Relaxed structures: CrAs

In CrAs, every As atom was replaced by P or Sb. Each began in the structure of CrAs, and the atoms and the lattice relaxed within its symmetry.

CrAs (P63/mmc), spin-polarized, unstable to distortion according to a learned potential, relaxed in PBE (GPAW):
{"group": "P6_3/mmc", "cell": {"a": 3.649, "c": 5.629}, "sites": [["As", "2c", "1/3", "2/3", 0.25], ["Cr", "2a", 0, 0, 0]]}

CrAs (P63/mmc), spin-polarized, unstable to distortion according to a learned potential, relaxed in r2SCAN (VASP):
{"group": "P6_3/mmc", "cell": {"a": 3.63, "c": 5.96}, "sites": [["As", "2c", "1/3", "2/3", 0.25], ["Cr", "2a", 0, 0, 0]]}

CrP (P63/mmc), relaxed in PBE (GPAW):
{"group": "P6_3/mmc", "cell": {"a": 3.084, "c": 5.997}, "sites": [["Cr", "2a", 0, 0, 0], ["P", "2c", "1/3", "2/3", 0.25]]}

CrSb (P63/mmc), spin-polarized, relaxed in PBE (GPAW):
{"group": "P6_3/mmc", "cell": {"a": 4.006, "c": 5.857}, "sites": [["Cr", "2a", 0, 0, 0], ["Sb", "2c", "1/3", "2/3", 0.25]]}

CrP (P63/mmc), held on the lattice of CrAs, spin-polarized, relaxed in PBE (GPAW):
{"group": "P6_3/mmc", "cell": {"a": 3.649, "c": 5.629}, "sites": [["Cr", "2a", 0, 0, 0], ["P", "2c", "1/3", "2/3", 0.25]]}

CrP (P63/mmc), held on the lattice of CrAs, spin-polarized, relaxed in r2SCAN (VASP):
{"group": "P6_3/mmc", "cell": {"a": 3.63, "c": 5.96}, "sites": [["Cr", "2a", 0, 0, 0], ["P", "2c", "1/3", "2/3", 0.25]]}
